Computed properties of PdPt3Ni4Ge2Si2 (I4mm)

This crystal was built from Pt2Ni2GeSi (P4mm) by replacing 25% of the Pt by Pd in an ordered pattern.

Method
The geometry is from r2SCAN (500 eV cutoff) under symmetry constraints. Values from PBEsol and the machine-learned potential MACE-MPA-0 follow a separate relaxation.

Computing times, on virtual CPUs of a shared AMD EPYC server
Method | k-points | One run
r2SCAN | 7×7×7 | 1.9 min on 1 CPU
PBEsol | 7×7×7 | 88 s on 1 CPU
r2SCAN+rVV10 | 7×7×7 | 67 s on 1 CPU
MACE-MPA-0 | n/a | under 1 s on 1 CPU
One run is the wall time to compute the 12-atom cell from scratch, at fixed geometry with those k-points, plus any analysis of its bands, orbitals and charges, which differs between methods.

The properties listed below are for a state with no moment on Ni. The density of states is a broadened average over interpolated bands, and can be 20% or more from the value at the Fermi level itself.

Structure
The crystal is tetragonal (I4mm). Its primitive cell in POSCAR format:
PdPt3Ni4Ge2Si2
1.0
-3.5884 3.5884 0
-3.5884 -3.5884 0
3.5884 0 6.0996
Si Ni Ge Pd Pt
2 4 2 1 3
Direct
0.1172 0.6172 0.2345
0.6172 0.1172 0.2345
0.75 0.75 0
0.25 0.25 0
0.25 0.75 0
0.75 0.25 0
0.3728 0.3728 0.7456
0.8735 0.8735 0.7471
0.1731 0.1731 0.3462
0.6727 0.6727 0.3454
0.3102 0.8102 0.6204
0.8102 0.3102 0.6204

Properties
Property | r2SCAN | PBEsol | MACE-MPA-0
Formation energy (eV/atom) | −0.523 | −0.577 | −0.508
Volume per atom (Å³) | 13.09 | 12.94 | 13.38
Bulk modulus (GPa) | n/a | 215 | 178
Density of states within 0.4 eV of E_F (states/eV per atom) | 0.19 | 0.20 | n/a
Shear modulus (GPa) | n/a | 66 | 36
Debye temperature from elasticity (K) | n/a | 333 | 248

It has no band gap in r2SCAN.

Stability
At 0 K, r2SCAN finds no imaginary vibration at the zone centre.